Tetragonal NbAlW2Ru4Co8 from first principles

This crystal was derived from TaWRu2Co4 (P4mm; itself made from TaCo3 by substitution) by replacing 50% of the Ta by Nb in an ordered pattern, then replacing Ta by Al.

Method
The geometry is from r2SCAN (VASP, 450 eV cutoff) under symmetry constraints. Values from PBEsol (VASP) and the machine-learned potential SevenNet-l3i5 follow a separate relaxation.

Computing times, on virtual CPUs of a shared Intel Xeon server
Method | k-points | One run
r2SCAN (VASP) | 7×7×7 | 3 min on 12 CPUs
PBEsol (VASP) | 7×7×7 | 1.7 min on 8 CPUs
SevenNet-l3i5 | n/a | under 1 s on 1 CPU
One run is the wall time to compute the 16-atom cell from scratch, at fixed geometry with those k-points, plus any analysis of its bands, orbitals and charges, which differs between methods.

The properties listed below are for a state with no moment on Co. The density of states is a broadened average over interpolated bands, and can be 20% or more from the value at the Fermi level itself.

Properties
Property | Method and value
Formation energy (eV/atom) | r2SCAN gives 0.043, PBEsol gives −0.099, SevenNet-l3i5 gives −0.119
Volume per atom (Å³) | r2SCAN gives 12.29, PBEsol gives 12.13, SevenNet-l3i5 gives 12.69
Bulk modulus (GPa) | SevenNet-l3i5 gives 235
Density of states within 0.4 eV of E_F (states/eV per atom) | r2SCAN gives 0.98, PBEsol gives 1.12

It has no band gap in r2SCAN, and the states at the Fermi level are mainly Co d and Ru d.

Stability
At 0 K, SevenNet-l3i5 finds it unstable, with imaginary vibration at the zone centre (down to 74i cm⁻¹). In r2SCAN it is unstable against its elements.

Structure
Tetragonal, I4mm (No. 107), with a = 5.196 Å, c = 14.565 Å
Co 8c (0.252, 0.252, 0.3762), 4b (0, 1/2, 0.4924), 4b (0, 1/2, 0.2563)
Ru 8c (0.253, 0.253, 0.1238)
Nb 2a (0, 0, 0.2559)
Al 2a (0, 0, 0.7589)
W 2a (0, 0, 0.9987), 2a (0, 0, 0.4889)